Computed properties of CaPbSSe (R3m)

CaPbSSe was built from BaPbSSe (R3m) by replacing Ba by Ca.

How was it computed?
The geometry is from PBEsol (VASP, 520 eV cutoff) under symmetry constraints. Values from the hybrid HSE06 (VASP) follow a separate relaxation.

Computing times, on virtual CPUs of a shared Intel Xeon server
Method | k-points | One run
PBEsol (VASP) | 7×7×7 | 39 s on 1 CPU
r2SCAN (VASP) | 7×7×7 | 1.9 min on 1 CPU
mTASK (VASP) | 7×7×7 | 11 min on 1 CPU
MN12-SX (VASP) | 4×4×4 | 28 min on 4 CPUs
HSE06 (VASP) | 4×4×4 | 3.3 min on 12 CPUs
One run is the wall time to compute the 4-atom cell from scratch, at fixed geometry with those k-points, plus any analysis of its bands, orbitals and charges, which differs between methods. Semilocal runs correct the energies, forces and stresses of HSE06 (VASP) for a coarse k-mesh, and a single run's time leaves them out.

Spin-orbit coupling is left out of the properties listed below, though the crystal holds Pb. The formation energy's elemental references include the S8 molecule. For the thermal conductivity, force constants were fitted to randomly displaced supercells, with k-meshes of their own, for the phonons' Boltzmann equation with three-phonon, four-phonon and isotope scattering. The crystal is perfect, ordered and at its 0 K volume, and conduction and scattering by electrons are left out. With r2SCAN or PBEsol, half of about 90 measured crystals came within a fifth and nine in ten within a factor of 2, not counting the softest and most anharmonic, for which no value is given. Heat that tunnels between modes is added, by Wigner's formula. Where no program gave Born charges under r2SCAN, PBEsol's were used, which in eleven tests changed a value by up to 4%. A random alloy can conduct several times less than an ordered one, and tens of times less if its masses differ widely. A learned potential lacks long-range dipole forces, and is typically 10 to 25% from DFT. The HSE06 k-mesh is coarse, which can put its gap about 0.05 eV off.

Where are the atoms?
Trigonal, R3m (No. 160, hexagonal axes), with a = 4.152 Å, c = 20.620 Å
S 3a (0, 0, 0.2604)
Se 3a (0, 0, 0.7505)
Ca 3a (0, 0, 0.0003)
Pb 3a (0, 0, 0.5067)

What does the calculation predict?
Band gap (eV): PBEsol gives 1.44, HSE06 gives 2.22
Formation energy (eV/atom): PBEsol gives −1.308, HSE06 gives −1.394
Volume per atom (Å³): PBEsol gives 25.65, HSE06 gives 26.47
Mean lattice thermal conductivity at 300 K (W/(m K)): PBEsol gives 2.09

In PBEsol the gap is direct; the valence edge is mainly Se p, S p and Pb s. mTASK in the program VASP disagrees on the band gap, giving 3.13 eV.

What is known of its stability?
At 0 K, PBEsol finds no imaginary vibration at the zone centre.